Relaxed structures: NbFeSe2

Sheets with different numbers of (100) layers were taken from layered NbFeSe2, stacked as in the bulk. Indices refer to the conventional cell of the ordered crystal (P21/c). Each sheet stands free in vacuum, and its atoms and in-plane lattice relaxed.

A sheet of NbFeSe2 (P21/c), 1 layer, spin-polarized, relaxed in r2SCAN+D3(BJ):
16
Lattice="6.1497 0 0 0 7.9139 0 0 0 17.2437" pbc="T T F"
Se 4.695 1.909 6.564
Se 4.53 5.866 6.564
Se 1.531 3.56 7.13
Se 1.544 7.517 7.13
Fe 3.923 3.869 7.801
Fe 5.302 7.826 7.801
Nb 2.875 1.452 8.423
Nb 0.2 5.409 8.423
Nb 5.95 2.505 8.821
Nb 3.275 6.462 8.821
Fe 0.848 0.088 9.443
Fe 2.227 4.045 9.443
Se 4.606 0.397 10.113
Se 4.619 4.354 10.113
Se 1.62 2.048 10.68
Se 1.455 6.005 10.68

A sheet of NbFeSe2 (P21/c), 1 layer, spin-polarized, relaxed in rVV10:
16
Lattice="6.1469 0 0 0 7.9034 0 0 0 17.2437" pbc="T T F"
Se 4.689 1.932 6.503
Se 4.532 5.883 6.503
Se 1.542 3.569 7.086
Se 1.531 7.52 7.086
Fe 3.948 3.901 7.813
Fe 5.272 7.852 7.813
Nb 2.899 1.483 8.428
Nb 0.174 5.435 8.428
Nb 5.973 2.468 8.816
Nb 3.248 6.42 8.816
Fe 0.875 0.051 9.431
Fe 2.198 4.003 9.431
Se 4.616 0.383 10.158
Se 4.604 4.335 10.158
Se 1.615 2.02 10.741
Se 1.458 5.972 10.741

A sheet of NbFeSe2 (P21/c), 2 layers, spin-polarized, relaxed in r2SCAN+D3(BJ):
32
Lattice="6.1345 0 0 0 7.9151 0 0 0 23.959" pbc="T T F"
Se 4.682 1.898 6.593
Se 4.52 5.855 6.593
Se 1.523 3.551 7.166
Se 1.544 7.509 7.166
Fe 3.911 3.858 7.826
Fe 5.291 7.816 7.826
Nb 2.869 1.446 8.457
Nb 0.198 5.403 8.457
Nb 5.931 2.486 8.854
Nb 3.27 6.444 8.854
Fe 0.844 0.074 9.479
Fe 2.224 4.032 9.479
Se 4.597 0.379 10.139
Se 4.605 4.336 10.139
Se 1.615 2.036 10.711
Se 1.452 5.994 10.711
Se 4.519 2.246 13.248
Se 4.683 6.204 13.248
Se 1.538 3.904 13.821
Se 1.529 7.861 13.821
Fe 3.911 0.251 14.48
Fe 5.291 4.208 14.48
Nb 0.203 1.796 15.105
Nb 2.864 5.754 15.105
Nb 3.266 2.837 15.502
Nb 5.936 6.794 15.502
Fe 2.223 0.424 16.133
Fe 0.844 4.382 16.133
Se 4.611 0.731 16.793
Se 4.591 4.688 16.793
Se 1.453 2.385 17.366
Se 1.615 6.342 17.366

A sheet of NbFeSe2 (P21/c), 2 layers, spin-polarized, relaxed in rVV10:
32
Lattice="6.1445 0 0 0 7.9078 0 0 0 23.959" pbc="T T F"
Se 4.685 1.936 6.495
Se 4.532 5.89 6.495
Se 1.539 3.573 7.081
Se 1.534 7.527 7.081
Fe 3.944 3.906 7.803
Fe 5.272 7.86 7.803
Nb 2.9 1.488 8.425
Nb 0.172 5.442 8.425
Nb 5.966 2.471 8.81
Nb 3.251 6.425 8.81
Fe 0.873 0.055 9.425
Fe 2.199 4.009 9.425
Se 4.619 0.382 10.15
Se 4.598 4.336 10.15
Se 1.613 2.027 10.735
Se 1.46 5.981 10.735
Se 4.532 2.252 13.224
Se 4.685 6.205 13.224
Se 1.526 3.896 13.809
Se 1.547 7.85 13.809
Fe 3.945 0.27 14.534
Fe 5.271 4.224 14.534
Nb 0.179 1.807 15.149
Nb 2.894 5.761 15.149
Nb 3.245 2.79 15.534
Nb 5.972 6.744 15.534
Fe 2.2 0.372 16.156
Fe 0.872 4.326 16.156
Se 4.606 0.705 16.878
Se 4.611 4.659 16.878
Se 1.46 2.342 17.464
Se 1.612 6.296 17.464
